Computed properties of NaMgCuF6 (P312)

The starting structure is a calculated one from the Alexandria database (agm005071136).

We optimised the atoms and lattice with plane-wave HSE06 in our DFT code, keeping the symmetry. We then ran mBEEF (VASP) on the result. For comparison we relaxed it with r2SCAN (our DFT code) and the machine-learned potential SevenNet-l3i5.

Computing times, on virtual CPUs of a shared Intel Xeon server
Method | k-points | One run
HSE06 (our DFT code) | 5×5×5 | 1.9 min on 2 CPUs
r2SCAN (our DFT code) | 5×5×5 | 83 s on 1 CPU
mBEEF (VASP) | 5×5×5 | not given
r2SCAN+rVV10 (our DFT code) | 5×5×5 | 50 s on 1 CPU
HISS (our DFT code) | 3×3×3 | 79 s on 1 CPU
SevenNet-l3i5 | n/a | under 1 s on 1 CPU
PBEsol+DMFT (w2dynamics) | 8×8×8 | not given
One run is the wall time to compute the 9-atom cell from scratch, at fixed geometry with those k-points, plus any analysis of its bands, orbitals and charges, which differs between methods. DMFT's k-points and times are for primitive cells, which can have fewer atoms, and one run covers its bands and all the iterations of its loop.

mBEEF is a meta-GGA that was fitted to molecules, solids and adsorption together. mBEEF typically makes a semiconductor's gap 0.5 eV too narrow. Bulk NaMgCuF6 was computed with parallel spins. At its relaxed geometry under PBEsol, the lower of two antiparallel starts ends within 15 meV per magnetic atom, so the true order is left open.

The crystal is trigonal (P312). Its primitive cell in POSCAR format:
NaMgCuF6
1.0
5.1313 0 0
-2.5656 4.4438 0
0 0 4.9597
F Na Mg Cu
6 1 1 1
Direct
0.0149 0.3719 0.2907
0.6281 0.643 0.2907
0.357 0.9851 0.2907
0.6281 0.9851 0.7093
0.357 0.3719 0.7093
0.0149 0.643 0.7093
0 0 0
0.6667 0.3333 0.5
0.3333 0.6667 0.5

Na has 6 F at 2.36 Å; Mg has 6 F at 1.99 Å; Cu has 6 F at 1.89 Å.

Property | Method and value
Band gap (eV) | HSE06 gives 4.19, r2SCAN gives 2.12, mBEEF gives 2.05
Formation energy (eV/atom) | HSE06 gives −2.576, r2SCAN gives −2.715, SevenNet-l3i5 gives −2.465
Spin moment per atom (μB) | HSE06 gives 0.22, r2SCAN gives 0.22, mBEEF gives 0.22
Volume per atom (Å³) | HSE06 gives 12.57, r2SCAN gives 12.20, SevenNet-l3i5 gives 12.79
Bulk modulus (GPa) | SevenNet-l3i5 gives 40
Shear modulus (GPa) | SevenNet-l3i5 gives 19
Debye temperature from elasticity (K) | SevenNet-l3i5 gives 348

Dynamical mean-field theory (PBEsol+DMFT in w2dynamics; U = 9.4 eV and J = 0.98 eV on Cu d; a static U of 12 eV on F p) describes the paramagnet at 600 K. Such results depend on U and J. The paramagnet is an insulator, but the Monte Carlo doesn't settle the size of its gap. It has unscreened d moments of up to 1.8 μB.

At 0 K, PBEsol in our DFT code finds no imaginary vibration at the zone centre.